Relaxed structures: PdAu4Al

In PdAu4Al, one Pd atom in 6 was replaced by Ag, Cd or Pt. All runs used one cell of 36 atoms, in which the atoms and the lattice relaxed.

PdAu4Al (Amm2), relaxed in r2SCAN:
{"group": "Amm2", "cell": {"a": 4.106, "b": 4.022, "c": 11.985}, "sites": [["Al", "2b", 0.5, 0, 0.8492], ["Au", "2a", 0, 0, 0.3383], ["Au", "2a", 0, 0, 0.6722], ["Au", "2b", 0.5, 0, 0.1773], ["Au", "2b", 0.5, 0, 0.5003], ["Pd", "2a", 0, 0, 0.9979]]}

PdAu4Al (Amm2), relaxed in PBEsol:
{"group": "Amm2", "cell": {"a": 4.082, "b": 3.977, "c": 11.915}, "sites": [["Al", "2b", 0.5, 0, 0.8482], ["Au", "2a", 0, 0, 0.3384], ["Au", "2a", 0, 0, 0.6716], ["Au", "2b", 0.5, 0, 0.1772], ["Au", "2b", 0.5, 0, 0.5002], ["Pd", "2a", 0, 0, 0.9996]]}

PdAu4Al (Amm2), relaxed in r2SCAN+rVV10:
{"group": "Amm2", "cell": {"a": 4.086, "b": 4.009, "c": 11.905}, "sites": [["Al", "2b", 0.5, 0, 0.8484], ["Au", "2a", 0, 0, 0.3385], ["Au", "2a", 0, 0, 0.6724], ["Au", "2b", 0.5, 0, 0.1769], ["Au", "2b", 0.5, 0, 0.5005], ["Pd", "2a", 0, 0, 0.9985]]}

PdAu4Al (Amm2), relaxed in HSE12s:
{"group": "Amm2", "cell": {"a": 4.042, "b": 4.099, "c": 11.992}, "sites": [["Al", "2b", 0.5, 0, 0.1476], ["Au", "2a", 0, 0, 0.3254], ["Au", "2a", 0, 0, 0.6624], ["Au", "2b", 0.5, 0, 0.4979], ["Au", "2b", 0.5, 0, 0.8265], ["Pd", "2a", 0, 0, 0.0049]]}

PdAu4Al (Amm2), relaxed in HSE06:
{"group": "Amm2", "cell": {"a": 4.07, "b": 4.075, "c": 11.963}, "sites": [["Al", "2b", 0.5, 0, 0.1488], ["Au", "2a", 0, 0, 0.3265], ["Au", "2a", 0, 0, 0.6622], ["Au", "2b", 0.5, 0, 0.4987], ["Au", "2b", 0.5, 0, 0.825], ["Pd", "2a", 0, 0, 0.0037]]}

Ag substituting for Pd in PdAu4Al (Amm2), 1 in 6, relaxed in r2SCAN:
{"group": "Imm2", "cell": {"a": 8.285, "b": 12.0, "c": 12.014}, "sites": [["Ag", "2a", 0, 0, 0.0157], ["Al", "4c", 0.2357, 0.5, 0.3417], ["Al", "8e", 0.2478, 0.3312, 0.8488], ["Au", "2a", 0, 0, 0.3386], ["Au", "2a", 0, 0, 0.6621], ["Au", "2b", 0, 0.5, 0.1644], ["Au", "2b", 0, 0.5, 0.84], ["Au", "4c", 0.2471, 0.5, 0.6814], ["Au", "4c", 0.249, 0.5, 0.998], ["Au", "4d", 0, 0.1523, 0.8392], ["Au", "4d", 0, 0.1701, 0.1774], ["Au", "4d", 0, 0.331, 0.6754], ["Au", "4d", 0, 0.3387, 0.3384], ["Au", "8e", 0.2484, 0.1673, 0.6775], ["Au", "8e", 0.249, 0.3347, 0.5], ["Pd", "2b", 0, 0.5, 0.5035], ["Pd", "4d", 0, 0.1686, 0.4951], ["Pd", "4d", 0, 0.3285, 0.9942]]}

Ag substituting for Pd in PdAu4Al (Amm2), 1 in 6, relaxed in PBEsol:
{"group": "Imm2", "cell": {"a": 8.223, "b": 11.831, "c": 11.987}, "sites": [["Ag", "2a", 0, 0, 0.9894], ["Al", "4c", 0.2376, 0.5, 0.6591], ["Al", "8e", 0.2481, 0.3323, 0.1512], ["Au", "2a", 0, 0, 0.333], ["Au", "2a", 0, 0, 0.661], ["Au", "2b", 0, 0.5, 0.1599], ["Au", "2b", 0, 0.5, 0.8332], ["Au", "4c", 0.248, 0.5, 0.3193], ["Au", "4c", 0.2497, 0.5, 0.0007], ["Au", "4d", 0, 0.1596, 0.1613], ["Au", "4d", 0, 0.1685, 0.8257], ["Au", "4d", 0, 0.3328, 0.3278], ["Au", "4d", 0, 0.3352, 0.6617], ["Au", "8e", 0.2488, 0.1678, 0.3227], ["Au", "8e", 0.2491, 0.3348, 0.5007], ["Pd", "2b", 0, 0.5, 0.498], ["Pd", "4d", 0, 0.1676, 0.501], ["Pd", "4d", 0, 0.3303, 0.0015]]}

Ag substituting for Pd in PdAu4Al (Amm2), 1 in 6, relaxed in r2SCAN+rVV10:
{"group": "Imm2", "cell": {"a": 8.241, "b": 11.947, "c": 11.951}, "sites": [["Ag", "2a", 0, 0, 0.0139], ["Al", "4c", 0.2368, 0.5, 0.3411], ["Al", "8e", 0.248, 0.3314, 0.8484], ["Au", "2a", 0, 0, 0.3389], ["Au", "2a", 0, 0, 0.6641], ["Au", "2b", 0, 0.5, 0.1654], ["Au", "2b", 0, 0.5, 0.8402], ["Au", "4c", 0.2474, 0.5, 0.681], ["Au", "4c", 0.2493, 0.5, 0.9986], ["Au", "4d", 0, 0.1549, 0.8391], ["Au", "4d", 0, 0.1695, 0.1767], ["Au", "4d", 0, 0.3316, 0.6748], ["Au", "4d", 0, 0.3378, 0.3385], ["Au", "8e", 0.2486, 0.1674, 0.677], ["Au", "8e", 0.2491, 0.3348, 0.5001], ["Pd", "2b", 0, 0.5, 0.5033], ["Pd", "4d", 0, 0.1684, 0.4963], ["Pd", "4d", 0, 0.3291, 0.9956]]}

Ag substituting for Pd in PdAu4Al (Amm2), 1 in 6, relaxed in HSE06:
{"group": "Imm2", "cell": {"a": 8.288, "b": 12.035, "c": 12.006}, "sites": [["Ag", "2a", 0, 0, 0.0142], ["Al", "4c", 0.2341, 0.5, 0.342], ["Al", "8e", 0.2478, 0.3312, 0.851], ["Au", "2a", 0, 0, 0.3384], ["Au", "2a", 0, 0, 0.6635], ["Au", "2b", 0, 0.5, 0.165], ["Au", "2b", 0, 0.5, 0.8397], ["Au", "4c", 0.2471, 0.5, 0.6813], ["Au", "4c", 0.2492, 0.5, 0.9985], ["Au", "4d", 0, 0.1544, 0.8385], ["Au", "4d", 0, 0.1696, 0.1768], ["Au", "4d", 0, 0.3315, 0.6748], ["Au", "4d", 0, 0.3377, 0.3376], ["Au", "8e", 0.2485, 0.1674, 0.6764], ["Au", "8e", 0.2488, 0.3353, 0.5004], ["Pd", "2b", 0, 0.5, 0.5019], ["Pd", "4d", 0, 0.1685, 0.4949], ["Pd", "4d", 0, 0.3288, 0.9942]]}

Cd substituting for Pd in PdAu4Al (Amm2), 1 in 6, relaxed in r2SCAN:
{"group": "Imm2", "cell": {"a": 8.278, "b": 12.004, "c": 12.076}, "sites": [["Al", "4c", 0.2302, 0.5, 0.6623], ["Al", "8e", 0.2466, 0.3306, 0.151], ["Au", "2a", 0, 0, 0.341], ["Au", "2a", 0, 0, 0.6611], ["Au", "2b", 0, 0.5, 0.159], ["Au", "2b", 0, 0.5, 0.8373], ["Au", "4c", 0.245, 0.5, 0.3175], ["Au", "4c", 0.2486, 0.5, 0.0026], ["Au", "4d", 0, 0.1474, 0.1602], ["Au", "4d", 0, 0.1712, 0.8209], ["Au", "4d", 0, 0.3302, 0.3232], ["Au", "4d", 0, 0.3388, 0.6615], ["Au", "8e", 0.2476, 0.1672, 0.3225], ["Au", "8e", 0.2478, 0.3349, 0.4998], ["Cd", "2a", 0, 0, 0.9789], ["Pd", "2b", 0, 0.5, 0.4967], ["Pd", "4d", 0, 0.1688, 0.5057], ["Pd", "4d", 0, 0.3271, 0.0067]]}

Cd substituting for Pd in PdAu4Al (Amm2), 1 in 6, relaxed in PBEsol:
{"group": "Imm2", "cell": {"a": 8.239, "b": 11.82, "c": 12.029}, "sites": [["Al", "4c", 0.2318, 0.5, 0.6637], ["Al", "8e", 0.247, 0.3318, 0.1509], ["Au", "2a", 0, 0, 0.3356], ["Au", "2a", 0, 0, 0.6605], ["Au", "2b", 0, 0.5, 0.1587], ["Au", "2b", 0, 0.5, 0.8352], ["Au", "4c", 0.2464, 0.5, 0.3177], ["Au", "4c", 0.2494, 0.5, 0.0011], ["Au", "4d", 0, 0.1559, 0.161], ["Au", "4d", 0, 0.1696, 0.824], ["Au", "4d", 0, 0.3323, 0.3269], ["Au", "4d", 0, 0.3356, 0.6616], ["Au", "8e", 0.2479, 0.3353, 0.5009], ["Au", "8e", 0.248, 0.168, 0.3227], ["Cd", "2a", 0, 0, 0.9842], ["Pd", "2b", 0, 0.5, 0.4976], ["Pd", "4d", 0, 0.1679, 0.5015], ["Pd", "4d", 0, 0.3289, 0.0019]]}

Cd substituting for Pd in PdAu4Al (Amm2), 1 in 6, relaxed in r2SCAN+rVV10:
{"group": "Imm2", "cell": {"a": 8.245, "b": 11.946, "c": 12.003}, "sites": [["Al", "4c", 0.2312, 0.5, 0.3369], ["Al", "8e", 0.2468, 0.3308, 0.8486], ["Au", "2a", 0, 0, 0.3394], ["Au", "2a", 0, 0, 0.6611], ["Au", "2b", 0, 0.5, 0.1635], ["Au", "2b", 0, 0.5, 0.8413], ["Au", "4c", 0.2456, 0.5, 0.6823], ["Au", "4c", 0.249, 0.5, 0.998], ["Au", "4d", 0, 0.1505, 0.8396], ["Au", "4d", 0, 0.1706, 0.1785], ["Au", "4d", 0, 0.3309, 0.6761], ["Au", "4d", 0, 0.338, 0.3385], ["Au", "8e", 0.2479, 0.1675, 0.6769], ["Au", "8e", 0.248, 0.3353, 0.5001], ["Cd", "2a", 0, 0, 0.0192], ["Pd", "2b", 0, 0.5, 0.5033], ["Pd", "4d", 0, 0.1687, 0.4957], ["Pd", "4d", 0, 0.3277, 0.995]]}

Cd substituting for Pd in PdAu4Al (Amm2), 1 in 6, relaxed in HSE06:
{"group": "Imm2", "cell": {"a": 8.072, "b": 12.391, "c": 12.041}, "sites": [["Al", "4c", 0.2276, 0.5, 0.3364], ["Al", "8e", 0.2474, 0.3305, 0.8514], ["Au", "2a", 0, 0, 0.3382], ["Au", "2a", 0, 0, 0.6643], ["Au", "2b", 0, 0.5, 0.1669], ["Au", "2b", 0, 0.5, 0.8417], ["Au", "4c", 0.2419, 0.5, 0.6786], ["Au", "4c", 0.2488, 0.5, 0.9998], ["Au", "4d", 0, 0.1487, 0.8402], ["Au", "4d", 0, 0.1688, 0.1807], ["Au", "4d", 0, 0.3296, 0.6818], ["Au", "4d", 0, 0.3349, 0.3373], ["Au", "8e", 0.2465, 0.3348, 0.503], ["Au", "8e", 0.2486, 0.1672, 0.6729], ["Cd", "2a", 0, 0, 0.019], ["Pd", "2b", 0, 0.5, 0.4961], ["Pd", "4d", 0, 0.1672, 0.4923], ["Pd", "4d", 0, 0.3274, 0.9908]]}

Pt substituting for Pd in PdAu4Al (Amm2), 1 in 6, relaxed in r2SCAN:
{"group": "Imm2", "cell": {"a": 8.215, "b": 12.061, "c": 11.994}, "sites": [["Al", "4c", 0.2459, 0, 0.8499], ["Al", "8e", 0.249, 0.165, 0.3498], ["Au", "2a", 0, 0, 0.3384], ["Au", "2a", 0, 0, 0.6767], ["Au", "2b", 0, 0.5, 0.1772], ["Au", "2b", 0, 0.5, 0.8384], ["Au", "4c", 0.2494, 0, 0.5014], ["Au", "4c", 0.2498, 0.5, 0.6771], ["Au", "4d", 0, 0.1649, 0.1692], ["Au", "4d", 0, 0.1757, 0.8375], ["Au", "4d", 0, 0.3283, 0.3378], ["Au", "4d", 0, 0.3351, 0.6692], ["Au", "8e", 0.2498, 0.3323, 0.4998], ["Au", "8e", 0.2499, 0.3341, 0.1782], ["Pd", "2b", 0, 0.5, 0.4927], ["Pd", "4d", 0, 0.1656, 0.5002], ["Pd", "4d", 0, 0.3362, 0.0015], ["Pt", "2a", 0, 0, 0.9891]]}

Pt substituting for Pd in PdAu4Al (Amm2), 1 in 6, relaxed in PBEsol:
{"group": "Imm2", "cell": {"a": 8.161, "b": 11.94, "c": 11.922}, "sites": [["Al", "4c", 0.247, 0, 0.8497], ["Al", "8e", 0.2492, 0.1657, 0.3482], ["Au", "2a", 0, 0, 0.3383], ["Au", "2a", 0, 0, 0.6736], ["Au", "2b", 0, 0.5, 0.1739], ["Au", "2b", 0, 0.5, 0.8382], ["Au", "4c", 0.2495, 0, 0.5006], ["Au", "4c", 0.2498, 0.5, 0.6766], ["Au", "4d", 0, 0.1659, 0.1703], ["Au", "4d", 0, 0.1718, 0.8379], ["Au", "4d", 0, 0.3313, 0.3382], ["Au", "4d", 0, 0.3339, 0.6705], ["Au", "8e", 0.2496, 0.3321, 0.5002], ["Au", "8e", 0.2498, 0.3341, 0.1777], ["Pd", "2b", 0, 0.5, 0.4973], ["Pd", "4d", 0, 0.1662, 0.5004], ["Pd", "4d", 0, 0.3352, 0.0013], ["Pt", "2a", 0, 0, 0.9943]]}

Pt substituting for Pd in PdAu4Al (Amm2), 1 in 6, relaxed in r2SCAN+rVV10:
{"group": "Imm2", "cell": {"a": 8.169, "b": 12.037, "c": 11.91}, "sites": [["Al", "4c", 0.2463, 0, 0.1501], ["Al", "8e", 0.2492, 0.1653, 0.6515], ["Au", "2a", 0, 0, 0.3244], ["Au", "2a", 0, 0, 0.6616], ["Au", "2b", 0, 0.5, 0.1617], ["Au", "2b", 0, 0.5, 0.824], ["Au", "4c", 0.2495, 0, 0.4989], ["Au", "4c", 0.2499, 0.5, 0.3237], ["Au", "4d", 0, 0.1656, 0.8296], ["Au", "4d", 0, 0.1737, 0.1621], ["Au", "4d", 0, 0.3299, 0.6618], ["Au", "4d", 0, 0.3344, 0.3296], ["Au", "8e", 0.2497, 0.332, 0.4997], ["Au", "8e", 0.2499, 0.3343, 0.8223], ["Pd", "2b", 0, 0.5, 0.5052], ["Pd", "4d", 0, 0.1658, 0.5], ["Pd", "4d", 0, 0.3358, 0.9989], ["Pt", "2a", 0, 0, 0.0083]]}

Pt substituting for Pd in PdAu4Al (Amm2), 1 in 6, relaxed in HSE12s:
{"group": "Imm2", "cell": {"a": 8.067, "b": 12.317, "c": 12.001}, "sites": [["Al", "4c", 0.2466, 0, 0.8539], ["Al", "8e", 0.2495, 0.166, 0.3522], ["Au", "2a", 0, 0, 0.3375], ["Au", "2a", 0, 0, 0.6757], ["Au", "2b", 0, 0.5, 0.1765], ["Au", "2b", 0, 0.5, 0.8369], ["Au", "4c", 0.2497, 0, 0.5021], ["Au", "4c", 0.2499, 0, 0.1726], ["Au", "4d", 0, 0.1662, 0.1738], ["Au", "4d", 0, 0.1704, 0.8374], ["Au", "4d", 0, 0.3319, 0.3374], ["Au", "4d", 0, 0.3333, 0.6743], ["Au", "8e", 0.2498, 0.3322, 0.5024], ["Au", "8e", 0.2499, 0.3343, 0.1739], ["Pd", "2b", 0, 0.5, 0.4929], ["Pd", "4d", 0, 0.1664, 0.4954], ["Pd", "4d", 0, 0.335, 0.9962], ["Pt", "2a", 0, 0, 0.9912]]}

Pt substituting for Pd in PdAu4Al (Amm2), 1 in 6, relaxed in HSE06:
{"group": "Imm2", "cell": {"a": 8.134, "b": 12.231, "c": 11.974}, "sites": [["Al", "4c", 0.2463, 0, 0.8531], ["Al", "8e", 0.2494, 0.1658, 0.3511], ["Au", "2a", 0, 0, 0.3375], ["Au", "2a", 0, 0, 0.6746], ["Au", "2b", 0, 0.5, 0.1753], ["Au", "2b", 0, 0.5, 0.8371], ["Au", "4c", 0.2496, 0, 0.5013], ["Au", "4c", 0.2499, 0.5, 0.6743], ["Au", "4d", 0, 0.1662, 0.1722], ["Au", "4d", 0, 0.1707, 0.8376], ["Au", "4d", 0, 0.3316, 0.3375], ["Au", "4d", 0, 0.3333, 0.6729], ["Au", "8e", 0.2497, 0.332, 0.5015], ["Au", "8e", 0.2499, 0.3344, 0.1757], ["Pd", "2b", 0, 0.5, 0.4941], ["Pd", "4d", 0, 0.1664, 0.497], ["Pd", "4d", 0, 0.335, 0.9978], ["Pt", "2a", 0, 0, 0.9923]]}
